Crystal record: NaSnF2I (P21/m)

This crystal was built from NaSnF2Cl (P21/m) by replacing Cl by I.

Structure relaxed by HSE06 in the program VASP. Relaxed separately: r2SCAN (VASP) and the machine-learned potential PET-MAD-S 1.6.

Computing times, on virtual CPUs of a shared Intel Xeon server
Method | k-points | One run
HSE06 (VASP) | 3×4×2 | not given
r2SCAN (VASP) | 4×6×3 | not given
MS2 (GPAW) | 4×6×3 | 4.2 min on 6 CPUs
TM (VASP) | 4×6×3 | not given
r2SCANh (VASP) | 2×4×2 | not given
PET-MAD-S 1.6 | n/a | under 1 s on 1 CPU
One run is the wall time to compute the 10-atom cell from scratch, at fixed geometry with those k-points, plus any analysis of its bands, orbitals and charges, which differs between methods. Semilocal runs correct the energies, forces and stresses of HSE06 (VASP) for a coarse k-mesh, and a single run's time leaves them out.

Spin-orbit coupling is left out of the properties listed below, though the crystal holds I. The formation energy's elemental references include the I2 molecule. The HSE06 k-mesh is coarse, which can put its gap about 0.05 eV off.

Band gap (eV): HSE06 gives 3.71, r2SCAN gives 3.07
Formation energy (eV/atom): HSE06 gives −1.993, r2SCAN gives −2.114, PET-MAD-S 1.6 gives −2.118
Volume per atom (Å³): HSE06 gives 23.72, r2SCAN gives 23.10, PET-MAD-S 1.6 gives 23.18
Bulk modulus (GPa): PET-MAD-S 1.6 gives 27
Harmonic-mean electron mass (m_e): HSE06 gives 0.698, r2SCAN gives 0.712
Harmonic-mean hole mass (m_e): HSE06 gives 1.32, r2SCAN gives 1.25

In HSE06 the gap is indirect.

At 0 K, PET-MAD-S 1.6 finds no imaginary vibration in a supercell of 20 atoms.

The crystal is monoclinic (P21/m). Its primitive cell in extended XYZ format, in Å:
10
Lattice="7.2188 0 -0.018 0 4.1482 0 -1.7703 0 7.9244" pbc="T T T"
F 6.854 3.111 0.922
F -1.406 1.037 6.984
F -1.133 3.111 5.114
F 6.582 1.037 2.793
Na 0.344 3.111 3.244
Na 5.104 1.037 4.663
I 3.581 3.111 2.315
I 1.868 1.037 5.591
Sn -0.224 3.111 7.033
Sn 5.673 1.037 0.873

Na has 4 F at 2.33 to 2.41 and 3 I at 3.37 to 3.48 Å; Sn has 4 F at 2.12 to 2.65 and 3 I at 3.28 to 3.80 Å.